Relaxed structures: PdNiSn

The outermost plane of Pd on both faces of a (010) film of PdNiSn was replaced by Cu, Ag or Au. The film has 15 atoms in its cell. They relaxed, at the in-plane lattice that an earlier step gave it.

A (010) film of PdNiSn, about 9 Å thick (on the ordered crystal's own axes), relaxed in PBEsol:
15
Lattice="6.3214 0 0 -0.6965 3.85 0 0 0 20.5282" pbc="T T F"
Sn 0.96 2.611 6.402
Pd 4.622 3.195 6.602
Ni 2.912 0.978 6.691
Pd 0.977 0.61 8.387
Sn 4.72 1.265 8.381
Ni 2.655 2.895 8.374
Ni 2.999 0.961 10.264
Sn 0.987 2.589 10.264
Pd 4.684 3.229 10.264
Pd 0.977 0.61 12.141
Sn 4.72 1.265 12.147
Ni 2.655 2.895 12.155
Ni 2.912 0.978 13.837
Pd 4.622 3.195 13.927
Sn 0.96 2.611 14.126

A (010) film of PdNiSn, about 9 Å thick (on the ordered crystal's own axes), relaxed in r2SCAN:
15
Lattice="6.3214 0 0 -0.6965 3.85 0 0 0 20.5282" pbc="T T F"
Sn 0.977 2.624 6.335
Pd 4.63 3.178 6.549
Ni 2.907 0.982 6.635
Ni 2.649 2.892 8.341
Pd 0.971 0.629 8.359
Sn 4.703 1.252 8.351
Ni 3.002 0.963 10.264
Sn 1 2.601 10.264
Pd 4.687 3.211 10.264
Pd 0.971 0.629 12.17
Sn 4.703 1.252 12.177
Ni 2.649 2.892 12.187
Ni 2.907 0.982 13.893
Pd 4.63 3.178 13.979
Sn 0.977 2.624 14.193

A (010) film of PdNiSn, about 9 Å thick (on the ordered crystal's own axes), with Cu for the outermost Pd, relaxed in PBEsol:
15
Lattice="6.3214 0 0 -0.6965 3.85 0 0 0 20.7236" pbc="T T F"
Sn 0.937 2.63 6.514
Cu 4.45 3.148 6.713
Ni 2.959 0.998 6.811
Pd 1.005 0.609 8.487
Sn 4.765 1.261 8.489
Ni 2.691 2.899 8.461
Ni 3.028 0.97 10.362
Sn 1.015 2.599 10.362
Pd 4.707 3.23 10.362
Pd 1.005 0.609 12.236
Sn 4.765 1.261 12.234
Ni 2.691 2.899 12.263
Ni 2.959 0.998 13.913
Cu 4.45 3.148 14.01
Sn 0.937 2.63 14.21

A (010) film of PdNiSn, about 9 Å thick (on the ordered crystal's own axes), with Cu for the outermost Pd, relaxed in r2SCAN:
15
Lattice="6.3214 0 0 -0.6965 3.85 0 0 0 20.7236" pbc="T T F"
Sn 0.944 2.643 6.459
Cu 4.462 3.132 6.669
Ni 2.954 1.005 6.759
Ni 2.689 2.896 8.425
Pd 1 0.623 8.461
Sn 4.749 1.247 8.464
Ni 3.029 0.971 10.362
Sn 1.029 2.611 10.362
Pd 4.709 3.214 10.362
Pd 1 0.623 12.262
Sn 4.749 1.247 12.259
Ni 2.689 2.896 12.299
Ni 2.954 1.005 13.965
Cu 4.462 3.132 14.055
Sn 0.944 2.643 14.265

A (010) film of PdNiSn, about 9 Å thick (on the ordered crystal's own axes), with Ag for the outermost Pd, relaxed in PBEsol:
15
Lattice="6.3214 0 0 -0.6965 3.85 0 0 0 20.7236" pbc="T T F"
Ag 4.461 3.189 6.408
Sn 1.003 2.607 6.481
Ni 2.945 0.967 6.811
Pd 0.988 0.601 8.48
Sn 4.747 1.278 8.496
Ni 2.689 2.899 8.482
Ni 3.006 0.968 10.362
Sn 0.995 2.591 10.362
Pd 4.695 3.247 10.362
Pd 0.988 0.601 12.243
Sn 4.747 1.278 12.227
Ni 2.689 2.899 12.241
Ni 2.945 0.967 13.913
Sn 1.003 2.607 14.243
Ag 4.461 3.189 14.315

A (010) film of PdNiSn, about 9 Å thick (on the ordered crystal's own axes), with Ag for the outermost Pd, relaxed in r2SCAN:
15
Lattice="6.3214 0 0 -0.6965 3.85 0 0 0 20.7236" pbc="T T F"
Ag 4.445 3.174 6.312
Sn 1.019 2.611 6.425
Ni 2.946 0.964 6.762
Pd 0.986 0.62 8.458
Sn 4.735 1.268 8.472
Ni 2.691 2.898 8.452
Ni 3.01 0.974 10.362
Sn 1.009 2.607 10.362
Pd 4.697 3.237 10.362
Pd 0.986 0.62 12.266
Sn 4.735 1.268 12.252
Ni 2.691 2.898 12.272
Ni 2.946 0.964 13.961
Sn 1.019 2.611 14.298
Ag 4.445 3.174 14.412

A (010) film of PdNiSn, about 9 Å thick (on the ordered crystal's own axes), with Au for the outermost Pd, relaxed in PBEsol:
15
Lattice="6.3214 0 0 -0.6965 3.85 0 0 0 20.7236" pbc="T T F"
Sn 0.95 2.618 6.468
Au 4.462 3.143 6.474
Ni 2.963 0.968 6.76
Pd 1.019 0.639 8.468
Sn 4.757 1.258 8.502
Ni 2.671 2.898 8.472
Ni 3.017 0.984 10.362
Sn 0.998 2.616 10.362
Pd 4.705 3.24 10.362
Sn 4.757 1.258 12.222
Pd 1.019 0.639 12.255
Ni 2.671 2.898 12.251
Ni 2.963 0.968 13.963
Au 4.462 3.143 14.249
Sn 0.95 2.618 14.256

A (010) film of PdNiSn, about 9 Å thick (on the ordered crystal's own axes), with Au for the outermost Pd, relaxed in r2SCAN:
15
Lattice="6.3214 0 0 -0.6965 3.85 0 0 0 20.7236" pbc="T T F"
Sn 0.959 2.624 6.412
Au 4.465 3.122 6.408
Ni 2.959 0.965 6.709
Pd 1.015 0.659 8.444
Ni 2.671 2.899 8.44
Sn 4.742 1.248 8.477
Ni 3.019 0.991 10.362
Sn 1.013 2.632 10.362
Pd 4.708 3.229 10.362
Sn 4.742 1.248 12.247
Pd 1.015 0.659 12.279
Ni 2.671 2.899 12.283
Ni 2.959 0.965 14.014
Sn 0.959 2.624 14.312
Au 4.465 3.122 14.315
